Magnetic moments of Na2Cr2MnO7 (P-421m)

The starting structure is that of Na2ZnV2O7 (P-421m), with V replaced by Cr, and Zn replaced by Mn.

Method
VASP relaxed the atoms and the lattice in PBE+U, with PBE PAW potentials (O, Na_pv, Cr_pv, Mn_pv), a 520 eV cutoff, Gaussian smearing of 0.05 eV, U = 3.7 eV on Cr d, U = 3.9 eV on Mn d and 3×3×4 k-points along the computed cell's own vectors. r2SCAN was run once at that geometry, with no U, from the same starting spins. Its potential for Cr has the 3p shell in the core. The spins are collinear and spin–orbit coupling is left out, so no moment has an orbital part. An atom's moment is the part within a sphere round it, so the atoms' moments needn't add up to the cell's. In a test, such moments on V to Ni lay typically 0.2 to 0.4 μB from measured ordered moments. In a test, a search of spin orders like the one below ended with antiparallel spins for three in four known antiferromagnets, and with parallel ones for seven in eight ferromagnets.

Computing times, on virtual CPUs of a shared Intel Xeon server
Method | k-points | Work | Runs | Total CPU time
PBE+U (VASP) | 3×3×4 | 1 cell of 24 atoms, relaxed | 9 | 11 h
r2SCAN (VASP) | 3×3×4 | 1 cell of 24 atoms, fixed geometry | 1 | 55 min
A total includes any relaxation, mostly from another method's geometry, and further runs for band edges, spin states, other properties or references, whose cells and meshes can differ.

A machine-learned potential finds that the relaxed structure, once disturbed, distorts and gains about 8 meV per atom or more. The PBE+U formation energy is against the pure elements, each relaxed by the same method but with no U on Cr or Mn. It includes the fitted corrections of Wang et al. (2021) that the Materials Project uses: −0.687 eV for each O, −1.999 eV for each Cr and −1.668 eV for each Mn. In a test on known compounds, such values lay typically 0.05 eV per atom from measured enthalpies, and over 0.18 in one case of ten. It doesn't show whether the crystal is stable against other compounds.

Results
Property | Method and value
Net spin moment of the 24-atom cell | PBE+U gives 14.00 μB, r2SCAN gives 13.99 μB
Formation energy | PBE+U gives −1.906 eV/atom
Volume | PBE+U gives 15.49 Å³ per atom

In PBE+U the state given has parallel spins, and a gap at the computed k-points. Its spins started with sizes of 4 μB on Cr and 5 μB on Mn. The crystal was first relaxed from a start with parallel spins, and two other patterns of signs were then tried at that geometry. The first state is the one given. The nearest other had antiparallel spins that cancel, and lay 8 meV per atom of Cr or Mn above it. So small a difference leaves the true order open. The relaxation kept the symmetry of the atoms and their starting spins. Any distortions of under 0.02 Å were then averaged out.

Structure
The crystal is tetragonal (P-421m). Its 24-atom cell in extended XYZ format, in Å:
24
Lattice="8.4074 0 0 0 8.4074 0 0 0 5.259" pbc="T T T"
O 5.507 7.105 4.096
O 0 4.204 4.053
O 6.905 7.678 1.157
O 3.474 2.702 1.157
O 1.303 5.507 1.163
O 1.502 0.73 1.157
O 7.105 2.901 1.163
O 4.204 0 1.206
O 4.933 5.706 1.157
O 5.706 3.474 4.102
O 7.678 1.502 4.102
O 2.901 1.303 4.096
O 2.702 4.933 4.102
O 0.73 6.905 4.102
Na 1.481 2.722 2.685
Na 2.722 6.926 2.574
Na 5.685 1.481 2.574
Na 6.926 5.685 2.685
Cr 1.179 5.383 4.774
Cr 5.383 7.228 0.485
Cr 3.025 1.179 0.485
Cr 7.228 3.025 4.774
Mn 0 0 0
Mn 4.204 4.204 0

Spin moments in μB, in the same order of atoms:
PBE+U: −0.02 −0.03 −0.03 −0.03 −0.02 −0.03 −0.02 −0.03 −0.03 −0.03 −0.03 −0.02 −0.03 −0.03 0.00 0.00 0.00 0.00 1.21 1.21 1.21 1.21 4.51 4.51
r2SCAN: 0.00 −0.06 0.00 0.00 0.00 0.00 0.00 −0.06 0.00 0.00 0.00 0.00 0.00 0.00 0.00 0.00 0.00 0.00 1.19 1.19 1.19 1.19 4.32 4.32